Relaxed structures: ZrNbCN

Films of ZrNbCN with (110) faces were cut to different thicknesses. Each has the bulk's composition, and bare surfaces. Indices refer to the conventional cell of the ordered crystal (P4/mmm). The in-plane lattice was held at the bulk's, and all atoms relaxed.

ZrNbCN (P4/mmm), relaxed in PBE (VASP):
{"group": "P4/mmm", "cell": {"a": 3.237, "c": 4.507}, "sites": [["C", "1d", 0.5, 0.5, 0.5], ["N", "1a", 0, 0, 0], ["Nb", "1c", 0.5, 0.5, 0], ["Zr", "1b", 0, 0, 0.5]]}

The (110) surface of ZrNbCN (P4/mmm), 4.6 Å film, relaxed in PBE (VASP):
8
Lattice="4.5066 0 0 0 4.5777 0 0 0 15.2873" pbc="T T F"
C 2.253 0 6.529
N 0 2.289 6.496
Zr 2.253 2.289 6.505
Nb 0 0 6.69
Nb 0 2.289 8.597
N 0 0 8.791
Zr 2.253 0 8.782
C 2.253 2.289 8.759

The (110) surface of ZrNbCN (P4/mmm), 6.9 Å film, relaxed in PBE (VASP):
12
Lattice="4.5066 0 0 0 4.5777 0 0 0 17.5747" pbc="T T F"
C 2.253 0 6.415
N 0 2.289 6.482
Zr 2.253 2.289 6.561
Nb 0 0 6.723
N 0 0 8.787
Zr 2.253 0 8.787
Nb 0 2.289 8.787
C 2.253 2.289 8.787
Nb 0 0 10.851
Zr 2.253 2.289 11.013
N 0 2.289 11.092
C 2.253 0 11.16

The (110) surface of ZrNbCN (P4/mmm), 9.1 Å film, relaxed in PBE (VASP):
16
Lattice="4.5066 0 0 0 4.5777 0 0 0 19.862" pbc="T T F"
C 2.253 0 6.418
Zr 2.253 2.289 6.533
N 0 2.289 6.562
Nb 0 0 6.723
C 2.253 2.289 8.715
N 0 0 8.8
Zr 2.253 0 8.823
Nb 0 2.289 8.79
Zr 2.253 2.289 11.039
Nb 0 0 11.072
C 2.253 0 11.147
N 0 2.289 11.062
Nb 0 2.289 13.139
N 0 0 13.3
Zr 2.253 0 13.329
C 2.253 2.289 13.444
